Relaxed structures: Pt4SeS7

Biaxial strain was applied to a sheet of Pt4SeS7 in its plane. Positive strain is tensile. Only the atoms relaxed in the strained cells.

A sheet of Pt4SeS7, +0.5% biaxial strain in its plane, relaxed in r2SCAN (VASP):
12
Lattice="7.1488 0 0 -3.5744 6.191 0 0 0 15.6095" pbc="T T F"
Se 0 2.064 6.47
S 3.574 2.07 6.629
S -1.793 5.156 6.629
S 1.793 5.156 6.629
Pt 3.574 0 7.841
Pt 1.804 3.105 7.848
Pt 5.345 3.105 7.848
Pt 3.574 6.172 7.848
S 1.784 1.034 9.055
S 5.365 1.034 9.055
S 0 4.123 9.055
S 3.574 4.127 9.118

A sheet of Pt4SeS7, +0.5% biaxial strain in its plane, relaxed in PBE (GPAW):
12
Lattice="7.2209 0 0 -3.6104 6.2535 0 0 0 15.6095" pbc="T T F"
Se 0 2.084 6.474
S 3.61 2.091 6.637
S -1.811 5.208 6.637
S 1.811 5.208 6.637
Pt 3.61 0 7.841
Pt 1.822 3.137 7.848
Pt 5.399 3.137 7.848
Pt 3.61 6.234 7.848
S 1.801 1.045 9.047
S 5.42 1.045 9.047
S 0 4.164 9.047
S 3.61 4.169 9.114

A sheet of Pt4SeS7, +1% biaxial strain in its plane, relaxed in r2SCAN (VASP):
12
Lattice="7.1844 0 0 -3.5922 6.2218 0 0 0 15.6095" pbc="T T F"
Se 0 2.074 6.481
S 3.592 2.081 6.638
S -1.802 5.181 6.638
S 1.802 5.181 6.638
Pt 3.592 0 7.841
Pt 1.813 3.12 7.848
Pt 5.372 3.12 7.848
Pt 3.592 6.203 7.848
S 1.793 1.039 9.046
S 5.392 1.039 9.046
S 0 4.144 9.046
S 3.592 4.148 9.109

A sheet of Pt4SeS7, +1% biaxial strain in its plane, relaxed in PBE (GPAW):
12
Lattice="7.2568 0 0 -3.6284 6.2846 0 0 0 15.6095" pbc="T T F"
Se 0 2.095 6.485
S 3.628 2.102 6.647
S -1.82 5.234 6.647
S 1.82 5.234 6.647
Pt 3.628 0 7.841
Pt 1.831 3.152 7.848
Pt 5.425 3.152 7.848
Pt 3.628 6.265 7.848
S 1.81 1.05 9.037
S 5.447 1.05 9.037
S 0 4.185 9.037
S 3.628 4.19 9.105

A sheet of Pt4SeS7, +2% biaxial strain in its plane, relaxed in r2SCAN (VASP):
12
Lattice="7.2555 0 0 -3.6277 6.2834 0 0 0 15.6095" pbc="T T F"
Se 0 2.094 6.501
S 3.628 2.102 6.657
S -1.82 5.232 6.657
S 1.82 5.232 6.657
Pt 3.628 0 7.84
Pt 1.831 3.151 7.847
Pt 5.425 3.151 7.847
Pt 3.628 6.264 7.847
S 1.81 1.049 9.027
S 5.445 1.049 9.027
S 0 4.185 9.027
S 3.628 4.189 9.092

A sheet of Pt4SeS7, +2% biaxial strain in its plane, relaxed in PBE (GPAW):
12
Lattice="7.3287 0 0 -3.6643 6.3468 0 0 0 15.6095" pbc="T T F"
Se 0 2.116 6.506
S 3.664 2.123 6.667
S -1.839 5.285 6.667
S 1.839 5.285 6.667
Pt 3.664 0 7.841
Pt 1.85 3.184 7.848
Pt 5.479 3.184 7.848
Pt 3.664 6.327 7.848
S 1.828 1.06 9.017
S 5.501 1.06 9.017
S 0 4.226 9.017
S 3.664 4.231 9.086
